Relaxed structures: MnPt4Pd3

One point defect at a time was put into MnPt4Pd3: Mn vacancy; Pt-on-Mn antisite; O interstitial. The perfect cell has 32 atoms. Its lattice was held, and the atoms relaxed.

MnPt4Pd3 (I4/mmm), spin-polarized, relaxed in r2SCAN:
{"group": "I4/mmm", "cell": {"a": 3.891, "c": 15.854}, "sites": [["Mn", "2a", 0, 0, 0], ["Pd", "2b", 0, 0, 0.5], ["Pd", "4e", 0, 0, 0.2528], ["Pt", "8g", 0, 0.5, 0.1228]]}

A neutral Mn vacancy in MnPt4Pd3 (I4/mmm), 32-atom cell, spin-polarized, relaxed in r2SCAN:
{"group": "C2/m", "cell": {"a": 11.006, "b": 11.006, "c": 8.391, "beta": 109.14}, "sites": [["Mn", "2b", 0, 0.5, 0], ["Mn", "4e", 0.25, 0.25, 0], ["Pd", "4g", 0, 0.2435, 0], ["Pd", "4i", 0.1258, 0.5, 0.5048], ["Pd", "4i", 0.1271, 0, 0.5064], ["Pd", "4i", 0.2433, 0, 0.999], ["Pd", "8j", 0.1236, 0.2504, 0.4944], ["Pt", "8j", 0.0617, 0.1238, 0.7538], ["Pt", "8j", 0.065, 0.3747, 0.7572], ["Pt", "8j", 0.185, 0.1233, 0.2452], ["Pt", "8j", 0.1861, 0.3743, 0.2436]]}

A neutral Mn vacancy in MnPt4Pd3 (I4/mmm), 32-atom cell, spin-polarized, relaxed in PBEsol:
{"group": "P-1", "cell": {"a": 7.741, "b": 7.741, "c": 8.248, "alpha": 103.56, "beta": 103.57, "gamma": 90.0}, "sites": [["Mn", "1c", 0, 0.5, 0], ["Mn", "1d", 0.5, 0, 0], ["Mn", "1e", 0.5, 0.5, 0], ["Pd", "2i", 0.1266, 0.6258, 0.5047], ["Pd", "2i", 0.1268, 0.1268, 0.5054], ["Pd", "2i", 0.2441, 0.2441, 0.9989], ["Pd", "2i", 0.2442, 0.7558, 0], ["Pd", "2i", 0.3742, 0.8734, 0.4953], ["Pd", "2i", 0.3747, 0.3747, 0.497], ["Pt", "2i", 0.0616, 0.3084, 0.2441], ["Pt", "2i", 0.0618, 0.8137, 0.2448], ["Pt", "2i", 0.1863, 0.9382, 0.7552], ["Pt", "2i", 0.1885, 0.4403, 0.7588], ["Pt", "2i", 0.3084, 0.0615, 0.2441], ["Pt", "2i", 0.309, 0.5597, 0.2407], ["Pt", "2i", 0.4403, 0.1885, 0.7588], ["Pt", "2i", 0.4403, 0.691, 0.7593]]}

A neutral Pt-on-Mn antisite in MnPt4Pd3 (I4/mmm), 32-atom cell, spin-polarized, relaxed in r2SCAN:
{"group": "C2/m", "cell": {"a": 11.006, "b": 11.006, "c": 8.391, "beta": 109.14}, "sites": [["Mn", "2b", 0, 0.5, 0], ["Mn", "4e", 0.25, 0.25, 0], ["Pd", "4g", 0, 0.253, 0], ["Pd", "4i", 0.1264, 0, 0.5049], ["Pd", "4i", 0.1266, 0.5, 0.5068], ["Pd", "4i", 0.2467, 0.5, 0.9996], ["Pd", "8j", 0.1245, 0.2502, 0.4978], ["Pt", "2a", 0, 0, 0], ["Pt", "8j", 0.0624, 0.3755, 0.7534], ["Pt", "8j", 0.0642, 0.1259, 0.7538], ["Pt", "8j", 0.1862, 0.3756, 0.2469], ["Pt", "8j", 0.1871, 0.126, 0.2459]]}

A neutral Pt-on-Mn antisite in MnPt4Pd3 (I4/mmm), 32-atom cell, spin-polarized, relaxed in PBEsol:
32
Lattice="0 7.7413 0.0003 -7.7413 0 -0.0003 -1.935 1.9357 7.7811" pbc="T T T"
Mn -3.871 0 0
Pt 0 0 0
Pd -5.779 1.962 0
Pd -1.961 1.961 0.002
Mn -3.871 3.871 0
Mn 0 3.871 0
Pd -1.962 5.779 0
Pt -3.871 1.946 1.911
Pt -7.74 1.956 1.913
Pt -5.795 3.87 1.905
Pt -1.946 3.871 1.911
Pt -7.742 5.784 1.908
Pt -3.87 5.795 1.905
Pt -5.784 7.743 1.908
Pt -1.956 7.74 1.913
Pd -5.804 1.937 3.879
Pd -1.937 1.937 3.871
Pd -7.739 3.873 3.902
Pd -3.873 3.873 3.929
Pd -5.804 5.804 3.852
Pd -1.937 5.804 3.879
Pd -7.739 7.74 3.91
Pd -3.872 7.74 3.903
Pt -7.721 1.936 5.868
Pt -3.892 1.934 5.873
Pt -5.807 3.882 5.876
Pt -1.934 3.892 5.873
Pt -7.73 5.806 5.87
Pt -3.882 5.807 5.876
Pt -5.806 7.731 5.87
Pt -1.936 7.721 5.869
Pd -7.715 7.716 7.78

A neutral O interstitial in MnPt4Pd3 (I4/mmm), 32-atom cell, spin-polarized, relaxed in r2SCAN:
33
Lattice="0 7.7821 0 -7.7821 0 0 -1.9455 1.9455 7.927" pbc="T T T"
Pt -4.029 1.82 1.776
Pt -1.761 4.088 1.776
Pt -7.752 1.972 1.925
Pt -5.816 3.917 1.916
Pt -7.718 5.911 1.887
Pt -3.858 5.875 1.916
Pt -5.852 7.776 1.887
Pt -1.913 7.811 1.925
O -2.882 2.941 2.888
Pd -5.814 1.97 3.893
Pd -5.83 5.889 3.893
Pd -1.911 5.873 3.893
Pd -1.771 1.83 4.05
Pd -7.744 3.916 3.974
Pd -7.703 7.761 3.986
Pd -3.857 7.803 3.974
Pd -3.978 4.036 4.134
Pt -3.872 1.99 5.945
Pt -1.931 3.931 5.945
Pt -7.751 5.855 5.944
Pt -5.796 7.81 5.944
Pt -7.712 1.962 5.982
Pt -5.844 3.936 6.007
Pt -3.877 5.903 6.007
Pt -1.903 7.771 5.982
Mn -9.711 1.988 7.869
Pd -7.82 3.904 7.862
Pd -3.879 3.938 7.91
Mn -9.65 5.862 7.864
Mn -5.83 5.889 7.897
Pd -7.739 7.798 7.891
Pd -3.845 7.879 7.862
Mn -5.803 9.709 7.864

A neutral O interstitial in MnPt4Pd3 (I4/mmm), 32-atom cell, spin-polarized, relaxed in PBEsol:
33
Lattice="0 7.7413 0.0003 -7.7413 0 -0.0003 -1.935 1.9357 7.7811" pbc="T T T"
Pt -3.995 1.808 1.719
Pt -1.749 4.053 1.72
Pt -7.676 5.881 1.842
Pt -5.823 7.734 1.842
Pt -7.714 1.962 1.883
Pt -5.779 3.893 1.871
Pt -3.834 5.837 1.871
Pt -1.903 7.773 1.884
O -2.871 2.929 2.844
Pd -5.778 1.963 3.826
Pd -1.904 5.837 3.827
Pd -5.804 5.863 3.838
Pd -7.704 3.896 3.891
Pd -7.664 7.723 3.904
Pd -3.837 7.763 3.891
Pd -1.757 1.816 3.981
Pd -3.967 4.026 4.047
Pt -3.849 1.984 5.841
Pt -1.924 3.908 5.841
Pt -7.712 5.825 5.846
Pt -5.766 7.772 5.846
Pt -7.672 1.95 5.887
Pt -5.816 3.917 5.913
Pt -3.857 5.876 5.913
Pt -1.89 7.731 5.887
Mn -5.777 1.92 7.718
Mn -9.659 1.977 7.726
Pd -7.791 3.889 7.719
Mn -9.602 5.836 7.718
Pd -7.69 7.749 7.749
Pd -3.829 7.85 7.719
Pd -3.852 3.911 7.762
Mn -5.794 5.853 7.753
